Crystal record: Mn5Ir (C2/m)

Mn5Ir was derived from Fe5Rh (C2/m) by replacing Rh by Ir, then replacing Fe by Mn.

Method
PBEsol: plane-wave DFT, gave the structure
MACE-MPA-0: machine-learned potential, relaxed for itself

Computing times, on virtual CPUs of a shared AMD EPYC server
Method | k-points | One run
PBEsol | 13×13×7 | 2.7 min on 1 CPU
MACE-MPA-0 | n/a | under 1 s on 1 CPU
PBEsol+DMFT (w2dynamics) | 14×14×14 | not given
One run is the wall time to compute the 6-atom cell from scratch, at fixed geometry with those k-points, plus any analysis of its bands, orbitals and charges, which differs between methods. DMFT's k-points and times are for primitive cells, which can have fewer atoms, and one run covers its bands and all the iterations of its loop.

The cell's proportions changed by 41% as it relaxed. The formation energy's elemental references include antiferromagnetic fcc Mn. The density of states is a broadened average over interpolated bands, and can be 20% or more from the value at the Fermi level itself. Bulk Mn5Ir was computed with parallel spins. At its relaxed geometry under PBEsol, the lower of two antiparallel starts ends about 85 meV per magnetic atom lower, so the moment, gap and stability given are not the ground state's.

Structure
Monoclinic, C2/m (No. 12), with a = 8.275 Å, b = 2.535 Å, c = 7.017 Å, β = 114.8°
Mn 2a (0, 0, 0), 4i (0.663, 0, 0.318), 4i (0.330, 0, 0.156)
Ir 2c (0, 0, 1/2)

Properties
Property | Method and value
Formation energy (eV/atom) | PBEsol gives −0.032, MACE-MPA-0 gives −0.097
Spin moment per atom (μB) | PBEsol gives 0.21
Volume per atom (Å³) | PBEsol gives 11.14, MACE-MPA-0 gives 11.96
Bulk modulus (GPa) | PBEsol gives 267, MACE-MPA-0 gives 162
Density of states at E_F (states/eV per atom) | PBEsol gives 1.34
Shear modulus (GPa) | PBEsol gives 158, MACE-MPA-0 gives 98

It has no band gap in PBEsol, and the states at the Fermi level are mainly Mn d. r2SCAN in a DFT program has no result, as its electronic state failed the program's own checks. The hybrid HSE06 in a DFT program has no result, as its electronic state failed the program's own checks. Dynamical mean-field theory (PBEsol+DMFT in w2dynamics; U = 6 eV and J = 0.76 eV on Mn d) describes the paramagnet at 600 K. Such results depend on U and J. The paramagnet is a metal whose quasiparticles are damped, so its mass enhancement is rough. It has a mass enhancement of 2.1 and unscreened d moments of up to 1.1 μB.

Stability
At 0 K, PBEsol finds no imaginary vibration at the zone centre.